In2B2PAs3 (R3m)

This crystal was built from In2Ga2PAs3 (R3m; itself made from InAs by substitution) by replacing Ga by B.

LDA: plane-wave DFT (VASP), gave the structure

Computing times, on virtual CPUs of a shared server
Method | k-points | One run
LDA (VASP) | 11×11×11 | 2.3 min on 4 CPUs
revTPSS (VASP) | 11×11×11 | 3.6 min on 16 CPUs
One run is the wall time to compute the 8-atom cell from scratch, at fixed geometry with those k-points, plus any analysis of its bands, orbitals and charges, which differs between methods.

A machine-learned potential finds that this structure, once disturbed, distorts and gains at least 210 meV per atom. The density of states is a broadened average over interpolated bands, and can be 20% or more from the value at the Fermi level itself. The formation energy's elemental references include orthorhombic P.

data_In2B2PAs3
_symmetry_space_group_name_H-M 'R3m'
_symmetry_Int_Tables_number 160
_cell_length_a 3.702
_cell_length_b 3.702
_cell_length_c 38.837
_cell_angle_alpha 90
_cell_angle_beta 90
_cell_angle_gamma 120
loop_
_atom_site_label
_atom_site_fract_x
_atom_site_fract_y
_atom_site_fract_z
P1 0 0 0.006
B1 0 0 0.6869
B2 0 0 0.189
As1 0 0 0.7393
As2 0 0 0.5063
As3 0 0 0.2413
In1 0 0 0.4395
In2 0 0 0.9416

Property | LDA
Formation energy (eV/atom) | 0.277
Volume per atom (Å³) | 19.21
Density of states at E_F (states/eV per atom) | 0.19

It has no band gap in LDA. The machine-learned potential MACE-MPA-0 has no result, as it relaxes the crystal to another structure.

In LDA it is unstable against its elements.